Crystal record: CaSnSe2 (P4/mmm)

This crystal was modelled from SnSe (Fm-3m) by replacing 50% of the Sn by Ca in an ordered pattern.

How was it computed?
The geometry is from r2SCAN (our DFT code, 500 eV cutoff) under symmetry constraints. Single-point runs followed with RPA@r2SCAN (VASP). Values from PBEsol (our DFT code) and the machine-learned potential SevenNet-l3i5 follow a separate relaxation.

Computing times, on virtual CPUs of a shared AMD EPYC server
Method | k-points | One run
r2SCAN (our DFT code) | 7×7×5 | 24 s on 1 CPU
r2SCAN (GPAW) | 7×7×5 | not given
PBEsol (our DFT code) | 7×7×5 | 19 s on 1 CPU
OFR2 (VASP) | 7×7×5 | not given
SCAN (VASP) | 7×7×5 | not given
HISS (our DFT code) | 4×4×3 | 30 s on 1 CPU
RPA@r2SCAN (VASP) | n/a | not given
SevenNet-l3i5 | n/a | under 1 s on 1 CPU
One run is the wall time to compute the 4-atom cell from scratch, at fixed geometry with those k-points, plus any analysis of its bands, orbitals and charges, which differs between methods. Semilocal runs correct the energies, forces and stresses of HISS (our DFT code) for a coarse k-mesh, and a single run's time leaves them out. The RPA's time for a cell covers about twenty starts of its program, on the primitive cell and several k-meshes, which count as one run.

The RPA's numerical error is about 5 meV per atom in a crystal with a clear gap and 15 in one without, or at times three times that, so it doesn't resolve smaller differences.

Where are the atoms?
The crystal is tetragonal (P4/mmm). Its primitive cell in extended XYZ format, in Å:
4
Lattice="0 -2.9927 -2.9927 0 2.9927 -2.9927 5.979 0 0" pbc="T T T"
Se 2.99 0 0
Se 0 0 -2.993
Ca 0 0 0
Sn 2.99 0 -2.993

Ca has 6 Se at 2.99 Å; Sn has 6 Se at 2.99 Å.

What does the calculation predict?
Formation energy (eV/atom): r2SCAN gives −1.369, PBEsol gives −1.252, RPA@r2SCAN gives −1.349, SevenNet-l3i5 gives −1.212
Volume per atom (Å³): r2SCAN gives 26.77, PBEsol gives 25.90, SevenNet-l3i5 gives 27.26
Bulk modulus (GPa): PBEsol gives 54, SevenNet-l3i5 gives 44
Shear modulus (GPa): PBEsol gives 29, SevenNet-l3i5 gives 22
Debye temperature from elasticity (K): PBEsol gives 270, SevenNet-l3i5 gives 238
Highest TO phonon at Γ (cm⁻¹): r2SCAN gives 180, PBEsol gives 183, SevenNet-l3i5 gives 163

It has no band gap in r2SCAN.

What is known of its stability?
At 0 K, r2SCAN finds it unstable, with imaginary vibration at the zone centre (down to 30i cm⁻¹), though PBEsol finds no imaginary vibration at the zone centre.